Relaxed structures: Ir2S3

In Ir2S3, a fraction x of the S atoms was replaced by Te. Every composition used one cell of 20 atoms with 12 of these sites, and the atoms and the lattice relaxed.

Ir2S3 (Pbcn), relaxed in PBEsol (Quantum ESPRESSO):
{"group": "Pbcn", "cell": {"a": 8.425, "b": 5.995, "c": 6.118}, "sites": [["Ir", "8d", 0.1087, 0.2493, 0.0295], ["S", "4c", 0, 0.4565, 0.75], ["S", "8d", 0.1502, 0.1093, 0.3905]]}

Ir2S3 (Pbcn), relaxed in r2SCAN (VASP):
{"group": "Pbcn", "cell": {"a": 8.513, "b": 6.038, "c": 6.176}, "sites": [["Ir", "8d", 0.108, 0.2493, 0.0298], ["S", "4c", 0, 0.4551, 0.75], ["S", "8d", 0.1502, 0.1094, 0.3911]]}

Ir8Te3S9 (P1), relaxed in r2SCAN (VASP):
20
Lattice="8.8186 0.0394 0.0637 0.0282 6.2487 -0.0044 0.046 -0.0046 6.3979" pbc="T T T"
Ir 0.896 1.453 0.236
Ir 3.504 4.792 0.193
S 5.729 3.826 0.684
S 7.5 0.716 0.811
S 4.467 0.288 1.551
Te 0.103 3.44 1.669
S 3.168 3.826 2.46
S 1.377 0.677 2.572
Ir 5.322 4.632 2.94
Ir 7.875 1.662 3.148
Ir 3.531 1.558 3.278
Ir 1.137 4.762 3.519
S 5.747 2.461 3.875
Te 7.482 5.579 3.967
S 4.459 5.991 4.746
S 8.834 2.851 4.953
Te 3.094 2.452 5.668
S 1.38 5.545 5.771
Ir 5.458 1.588 6.206
Ir 7.865 4.738 6.324

Ir8Te9S3 (P1), relaxed in r2SCAN (VASP):
20
Lattice="9.4392 -0.0094 -0.0483 -0.0066 6.6164 -0.0216 -0.0345 -0.022 6.7214" pbc="T T T"
Ir 0.897 1.671 0.096
Ir 3.744 4.971 0.118
S 8.054 0.723 0.602
Te 6.154 4.035 0.701
Te 9.38 3.583 1.571
Te 4.762 0.257 1.676
Te 1.39 0.704 2.606
Te 3.27 4.006 2.634
Ir 8.44 1.679 3.114
Ir 5.678 4.973 3.22
Ir 3.694 1.598 3.576
Ir 0.961 4.915 3.554
Te 7.977 5.911 4.028
Te 6.144 2.545 4.085
S 9.369 2.978 4.932
S 4.712 6.287 5.032
Te 3.244 2.51 5.994
Te 1.399 5.863 5.958
Ir 5.798 1.562 6.505
Ir 8.354 5.071 6.464

Ir2Te3 (Pbcn), relaxed in r2SCAN (VASP):
{"group": "Pbcn", "cell": {"a": 9.593, "b": 6.801, "c": 6.898}, "sites": [["Ir", "8d", 0.1086, 0.2486, 0.0303], ["Te", "4c", 0, 0.4581, 0.75], ["Te", "8d", 0.1501, 0.1104, 0.3945]]}
